Relaxed structures: SrPb3S4

In SrPb3S4, every Pb atom was replaced by Ca, Sn or Ba. Each began in the structure of SrPb3S4, and the atoms and the lattice relaxed within its symmetry.

SrPb3S4 (R-3m), relaxed in AM05 (Quantum ESPRESSO):
{"group": "R-3m", "cell": {"a": 4.203, "c": 41.187}, "sites": [["Pb", "3b", 0, 0, 0.5], ["Pb", "6c", 0, 0, 0.2494], ["S", "6c", 0, 0, 0.1253], ["S", "6c", 0, 0, 0.3749], ["Sr", "3a", 0, 0, 0]]}

SrPb3S4 (R-3m), relaxed in LAK (VASP):
{"group": "R-3m", "cell": {"a": 4.31, "c": 42.295}, "sites": [["Pb", "3b", 0, 0, 0.5], ["Pb", "6c", 0, 0, 0.2501], ["S", "6c", 0, 0, 0.125], ["S", "6c", 0, 0, 0.3741], ["Sr", "3a", 0, 0, 0]]}

SrPb3S4 (R-3m), relaxed in LDA (SIESTA):
{"group": "R-3m", "cell": {"a": 4.169, "c": 40.854}, "sites": [["Pb", "3b", 0, 0, 0.5], ["Pb", "6c", 0, 0, 0.2496], ["S", "6c", 0, 0, 0.1252], ["S", "6c", 0, 0, 0.3746], ["Sr", "3a", 0, 0, 0]]}

SrCa3S4 (R-3m), relaxed in PBEsol (our DFT code):
{"group": "R-3m", "cell": {"a": 4.043, "c": 39.632}, "sites": [["Ca", "3b", 0, 0, 0.5], ["Ca", "6c", 0, 0, 0.2478], ["S", "6c", 0, 0, 0.1261], ["S", "6c", 0, 0, 0.3784], ["Sr", "3a", 0, 0, 0]]}

SrCa3S4 (R-3m), relaxed in LAK (VASP):
{"group": "R-3m", "cell": {"a": 4.116, "c": 40.352}, "sites": [["Ca", "3b", 0, 0, 0.5], ["Ca", "6c", 0, 0, 0.2479], ["S", "6c", 0, 0, 0.126], ["S", "6c", 0, 0, 0.3783], ["Sr", "3a", 0, 0, 0]]}

SrCa3S4 (R-3m), relaxed in LDA (SIESTA):
{"group": "R-3m", "cell": {"a": 4.001, "c": 39.222}, "sites": [["Ca", "3b", 0, 0, 0.5], ["Ca", "6c", 0, 0, 0.2476], ["S", "6c", 0, 0, 0.1262], ["S", "6c", 0, 0, 0.3787], ["Sr", "3a", 0, 0, 0]]}

SrSn3S4 (R-3m), unstable to distortion according to a learned potential, relaxed in PBEsol (our DFT code):
{"group": "R-3m", "cell": {"a": 4.119, "c": 40.355}, "sites": [["S", "6c", 0, 0, 0.126], ["S", "6c", 0, 0, 0.3766], ["Sn", "3b", 0, 0, 0.5], ["Sn", "6c", 0, 0, 0.2481], ["Sr", "3a", 0, 0, 0]]}

SrSn3S4 (R-3m), unstable to distortion according to a learned potential, relaxed in LAK (VASP):
{"group": "R-3m", "cell": {"a": 4.25, "c": 41.61}, "sites": [["S", "6c", 0, 0, 0.1256], ["S", "6c", 0, 0, 0.3755], ["Sn", "3b", 0, 0, 0.5], ["Sn", "6c", 0, 0, 0.249], ["Sr", "3a", 0, 0, 0]]}

SrSn3S4 (R-3m), unstable to distortion according to a learned potential, relaxed in LDA (SIESTA):
{"group": "R-3m", "cell": {"a": 4.101, "c": 40.175}, "sites": [["S", "6c", 0, 0, 0.1259], ["S", "6c", 0, 0, 0.3763], ["Sn", "3b", 0, 0, 0.5], ["Sn", "6c", 0, 0, 0.2483], ["Sr", "3a", 0, 0, 0]]}

SrBa3S4 (R-3m), relaxed in PBEsol (our DFT code):
{"group": "R-3m", "cell": {"a": 4.411, "c": 43.307}, "sites": [["Ba", "3b", 0, 0, 0.5], ["Ba", "6c", 0, 0, 0.2523], ["S", "6c", 0, 0, 0.1239], ["S", "6c", 0, 0, 0.3717], ["Sr", "3a", 0, 0, 0]]}

SrBa3S4 (R-3m), relaxed in AM05 (Quantum ESPRESSO):
{"group": "R-3m", "cell": {"a": 4.431, "c": 43.5}, "sites": [["Ba", "3b", 0, 0, 0.5], ["Ba", "6c", 0, 0, 0.2523], ["S", "6c", 0, 0, 0.1239], ["S", "6c", 0, 0, 0.3717], ["Sr", "3a", 0, 0, 0]]}

SrBa3S4 (R-3m), relaxed in LAK (VASP):
{"group": "R-3m", "cell": {"a": 4.506, "c": 44.234}, "sites": [["Ba", "3b", 0, 0, 0.5], ["Ba", "6c", 0, 0, 0.2523], ["S", "6c", 0, 0, 0.1238], ["S", "6c", 0, 0, 0.3715], ["Sr", "3a", 0, 0, 0]]}

SrBa3S4 (R-3m), relaxed in LDA (SIESTA):
{"group": "R-3m", "cell": {"a": 4.378, "c": 42.962}, "sites": [["Ba", "3b", 0, 0, 0.5], ["Ba", "6c", 0, 0, 0.2524], ["S", "6c", 0, 0, 0.1238], ["S", "6c", 0, 0, 0.3714], ["Sr", "3a", 0, 0, 0]]}

SrBa3S4 (R-3m), held on the lattice of SrPb3S4, relaxed in r2SCAN (our DFT code):
{"group": "R-3m", "cell": {"a": 4.241, "c": 41.564}, "sites": [["Ba", "3b", 0, 0, 0.5], ["Ba", "6c", 0, 0, 0.2527], ["S", "6c", 0, 0, 0.1237], ["S", "6c", 0, 0, 0.371], ["Sr", "3a", 0, 0, 0]]}

SrBa3S4 (R-3m), held on the lattice of SrPb3S4, relaxed in PBEsol (our DFT code):
{"group": "R-3m", "cell": {"a": 4.191, "c": 41.084}, "sites": [["Ba", "3b", 0, 0, 0.5], ["Ba", "6c", 0, 0, 0.2527], ["S", "6c", 0, 0, 0.1237], ["S", "6c", 0, 0, 0.3711], ["Sr", "3a", 0, 0, 0]]}

SrBa3S4 (R-3m), held on the lattice of SrPb3S4, relaxed in LAK (VASP):
{"group": "R-3m", "cell": {"a": 4.311, "c": 42.295}, "sites": [["Ba", "3b", 0, 0, 0.5], ["Ba", "6c", 0, 0, 0.2527], ["S", "6c", 0, 0, 0.1237], ["S", "6c", 0, 0, 0.3711], ["Sr", "3a", 0, 0, 0]]}

SrBa3S4 (R-3m), held on the lattice of SrPb3S4, relaxed in LDA (SIESTA):
{"group": "R-3m", "cell": {"a": 4.169, "c": 40.864}, "sites": [["Ba", "3b", 0, 0, 0.5], ["Ba", "6c", 0, 0, 0.2528], ["S", "6c", 0, 0, 0.1236], ["S", "6c", 0, 0, 0.3708], ["Sr", "3a", 0, 0, 0]]}
